Computed properties of HfPtMn (I4mm)

HfPtMn was built from HfPdCu (I4mm) by replacing Cu by Mn, then replacing Pd by Pt.

Method
We optimised the atoms and lattice with plane-wave PBEsol in our DFT code, keeping the symmetry. For comparison we relaxed it with the hybrid HSE06 (our DFT code) and the machine-learned potential PET-OMat-S.

Computing times, on virtual CPUs of a shared AMD EPYC server
Method | k-points | One run
PBEsol (our DFT code) | 12×12×4 | 2.1 min on 1 CPU
TM (VASP) | 12×12×4 | not given
r2SCAN (our DFT code) | 12×12×4 | 1.8 min on 1 CPU
HSE06 (our DFT code) | 10×10×3 | 68 s on 8 CPUs
HISS (our DFT code) | 10×10×3 | 72 s on 8 CPUs
PET-OMat-S | n/a | under 1 s on 1 CPU
PBEsol+DMFT (w2dynamics) | 18×18×18 | not given
One run is the wall time to compute the 6-atom cell from scratch, at fixed geometry with those k-points, plus any analysis of its bands, orbitals and charges, which differs between methods. DMFT's k-points and times are for primitive cells, which can have fewer atoms, and one run covers its bands and all the iterations of its loop.

A machine-learned potential finds that this structure, once disturbed, distorts and gains at least 8 meV per atom. The formation energy's elemental references include antiferromagnetic fcc Mn. HSE06 tends to make a metal's bands too wide and its moments too large, so a GGA is often nearer to measurement. The density of states is a broadened average over interpolated bands, and can be 20% or more from the value at the Fermi level itself. Bulk HfPtMn was computed with one antiparallel order, which can lower its symmetry. At its relaxed geometry under PBEsol, the parallel order ends within 15 meV per magnetic atom, so the true order is left open.

Structure
The crystal is tetragonal (I4mm). Its 6-atom cell in fractional coordinates:
a, b, c = 3.287, 3.287, 8.99 Å; α, β, γ = 90°, 90°, 90°
Mn 0 0 0.6699
Mn 0.5 0.5 0.1699
Pt 0.5 0.5 0.8319
Pt 0 0 0.3319
Hf 0 0 0.9993
Hf 0.5 0.5 0.4993

Stability
At 0 K, PBEsol finds no imaginary vibration at the zone centre, though PET-OMat-S finds it unstable, with imaginary vibration in a supercell of 24 atoms (down to 38i cm⁻¹).

Properties
Formation energy (eV/atom): PBEsol gives −0.476, HSE06 gives −0.704, PET-OMat-S gives −0.536
Volume per atom (Å³): PBEsol gives 16.19, HSE06 gives 17.48, PET-OMat-S gives 16.69
Bulk modulus (GPa): PBEsol gives 164, PET-OMat-S gives 131
Density of states within 0.4 eV of E_F (states/eV per atom): PBEsol gives 0.66, HSE06 gives 0.46
Shear modulus (GPa): PBEsol gives 63, PET-OMat-S gives 50

It has no band gap in PBEsol, and the states at the Fermi level are mainly Mn d and Hf d. It has none in HSE06 or HISS either. Dynamical mean-field theory (PBEsol+DMFT in w2dynamics; U = 6 eV and J = 0.76 eV on Mn d) describes the paramagnet at 600 K. Such results depend on U and J. The paramagnet is a bad metal, in which d electrons of Mn scatter too strongly to form quasiparticles, so it has no mass enhancement. It has unscreened d moments of up to 3.2 μB.